Crystal record: Ag2In3Sn3 (C222)

The starting structure is that of In (I4/mmm), with 1/4 of the In replaced by Ag and 3/8 of the In replaced by Sn in one ordered arrangement.

We optimised the atoms and lattice with plane-wave r2SCAN in our DFT code, keeping the symmetry. For comparison we relaxed it with the hybrid HSE06 (our DFT code), PBEsol (our DFT code) and the machine-learned potential SevenNet-l3i5.

Computing times, on virtual CPUs of a shared AMD EPYC server
Method | k-points | One run
r2SCAN (our DFT code) | 8×8×6 | 3 min on 1 CPU
r2SCAN (VASP) | 8×8×6 | not given
PBEsol (our DFT code) | 8×8×6 | 98 s on 1 CPU
r2SCAN+SOC (our DFT code) | 8×8×6 | 2.6 min on 4 CPUs
HSE06 (our DFT code) | 7×7×5 | 82 s on 8 CPUs
HSEsol (our DFT code) | 7×7×5 | 84 s on 8 CPUs
SevenNet-l3i5 | n/a | under 1 s on 1 CPU
One run is the wall time to compute the 8-atom cell from scratch, at fixed geometry with those k-points, plus any analysis of its bands, orbitals and charges, which differs between methods.

A machine-learned potential finds that this structure, once disturbed, distorts and gains at least 15 meV per atom. HSE06 tends to make a metal's bands too wide and its moments too large, so a GGA is often nearer to measurement. The density of states is a broadened average over interpolated bands, and can be 20% or more from the value at the Fermi level itself.

Orthorhombic, C222 (No. 21), with a = 6.451 Å, b = 8.984 Å, c = 6.654 Å
Ag 4k (1/4, 1/4, 0.274)
In 2d (0, 0, 1/2), 4k (1/4, 3/4, 0.242)
Sn 2a (0, 0, 0), 2b (0, 1/2, 0), 2c (0, 1/2, 1/2)

Property | Method and value
Formation energy (eV/atom) | r2SCAN gives 0.136, HSE06 gives 0.092, PBEsol gives 0.050, SevenNet-l3i5 gives 0.068
Volume per atom (Å³) | r2SCAN gives 24.10, HSE06 gives 24.38, PBEsol gives 23.30, SevenNet-l3i5 gives 25.21
Density of states within 0.4 eV of E_F (states/eV per atom) | r2SCAN gives 0.36, HSE06 gives 0.34, PBEsol gives 0.39

It has no band gap in r2SCAN. It has none in HSE06 or HSEsol either.

At 0 K, SevenNet-l3i5 finds it unstable, with imaginary vibration at the zone centre (down to 33i cm⁻¹). In r2SCAN it is unstable against its elements.